Trigonal In7GaP5Sb3 from first principles

In7GaP5Sb3 was derived from In7GaAs5Sb3 (R3m; itself made from InAs by substitution) by replacing As by P.

Our DFT code relaxed the cell in r2SCAN, with our DFT code's soft PAW datasets, plane waves to 500 eV, Gaussian smearing of 0.1 eV. That geometry also served for TASK (VASP). A copy was also relaxed with PBEsol (our DFT code) and the machine-learned potential PET-MAD-S 1.6.

Computing times, on virtual CPUs of a shared AMD EPYC server
Method | k-points | One run
r2SCAN (our DFT code) | 7×7×7 | 3.5 min on 2 CPUs
r2SCAN (VASP) | 7×7×7 | not given
PBEsol (our DFT code) | 7×7×7 | 1.8 min on 2 CPUs
r2SCAN+rVV10+SOC (our DFT code) | 7×7×7 | 2.6 min on 8 CPUs
TASK (VASP) | 7×7×7 | not given
HSE06 (our DFT code) | 4×4×4 | 78 s on 8 CPUs
HISS (our DFT code) | 4×4×4 | 75 s on 8 CPUs
PET-MAD-S 1.6 | n/a | under 1 s on 1 CPU
One run is the wall time to compute the 16-atom cell from scratch, at fixed geometry with those k-points, plus any analysis of its bands, orbitals and charges, which differs between methods.

Spin-orbit coupling is left out of the properties listed below, though the crystal holds Sb. The formation energy's elemental references include orthorhombic P. TASK is a meta-GGA for band gaps, whose exchange depends strongly on the kinetic energy density, with LDA correlation.

The crystal is trigonal (R3m). Its primitive cell in extended XYZ format, in Å:
16
Lattice="-4.3066 0 0 2.1533 -3.7296 0 2.1533 1.2432 28.2492" pbc="T T T"
Ga 0 -2.486 15.19
P 0 -2.486 28.231
P 0 -2.486 7.3
P 0 0 10.655
P 0 -2.486 17.555
P 0 0 20.913
In -2.153 -1.243 0.773
In 0 -2.486 4.753
In 0 0 8.09
In -2.153 -1.243 11.452
In 0 0 18.345
In 2.153 -1.243 21.704
In 0 -2.486 25.681
Sb -2.153 -1.243 3.598
Sb 2.153 -1.243 14.288
Sb 2.153 -1.243 24.529

Ga has 1 P at 2.37 and 3 Sb at 2.65 Å.

At 0 K, PBEsol finds no imaginary vibration at the zone centre.

Band gap (eV): r2SCAN gives 0.00, PBEsol gives 0.00, TASK gives 0.11
Formation energy (eV/atom): r2SCAN gives −0.283, PBEsol gives −0.127, PET-MAD-S 1.6 gives −0.286
Volume per atom (Å³): r2SCAN gives 28.36, PBEsol gives 27.93, PET-MAD-S 1.6 gives 28.21
Bulk modulus (GPa): PET-MAD-S 1.6 gives 56
Highest TO phonon at Γ (cm⁻¹): PBEsol gives 338, PET-MAD-S 1.6 gives 340

It has no band gap in r2SCAN.